Relaxed structures: HgTe

The amount of Sb in strained HgTe was varied, by putting it in place of one Te atom in cells of 24 and 12 atoms. In each cell the atoms and the lattice normal to the strained plane relaxed.

Sb substituting for Te in HgTe (P3221), under +2.25% of biaxial strain in the (0001) plane, 8.33% Sb, relaxed in PBEsol:
24
Lattice="4.6128 -7.9896 0.0178 4.6128 7.9896 -0.0178 0 -0.0237 9.8948" pbc="T T T"
Hg 2.926 0 0
Hg 7.648 0 0
Hg 5.229 3.989 0.018
Te 3.381 2.142 1.645
Te 3.376 -5.842 1.657
Te 5.68 -1.867 1.663
Te 1.091 -1.847 1.673
Hg 0.758 1.284 3.328
Hg 5.439 1.465 3.311
Hg 3.115 5.373 3.284
Hg 3.215 -2.36 3.391
Te 4.771 -4.024 4.939
Sb 2.504 -0.012 4.947
Te 7.068 -0.012 4.947
Te 4.771 4.001 4.955
Hg 3.215 2.336 6.504
Hg 3.115 -5.397 6.611
Hg 5.439 -1.488 6.584
Hg 0.758 -1.307 6.567
Te 3.381 -2.166 8.249
Te 1.091 1.823 8.222
Te 5.68 1.843 8.232
Te 3.376 5.818 8.238
Hg 5.229 -4.013 9.877

Sb substituting for Te in HgTe (P3221), under +2.25% of biaxial strain in the (0001) plane, 16.7% Sb, relaxed in PBEsol:
12
Lattice="2.3064 -3.9947 0.0207 2.3064 3.9947 -0.0207 0 -0.111 19.7044" pbc="T T T"
Hg 2.932 0.053 0.073
Te 1.078 -1.768 1.717
Hg 3.096 -2.611 3.419
Sb 2.561 -0.028 4.926
Hg 3.096 2.556 6.433
Te 1.078 1.713 8.135
Hg 2.932 -0.109 9.78
Te 3.379 2.03 11.454
Hg 0.839 1.346 13.103
Te 2.467 -0.083 14.778
Hg 0.839 -1.513 16.453
Te 3.379 -2.197 18.103
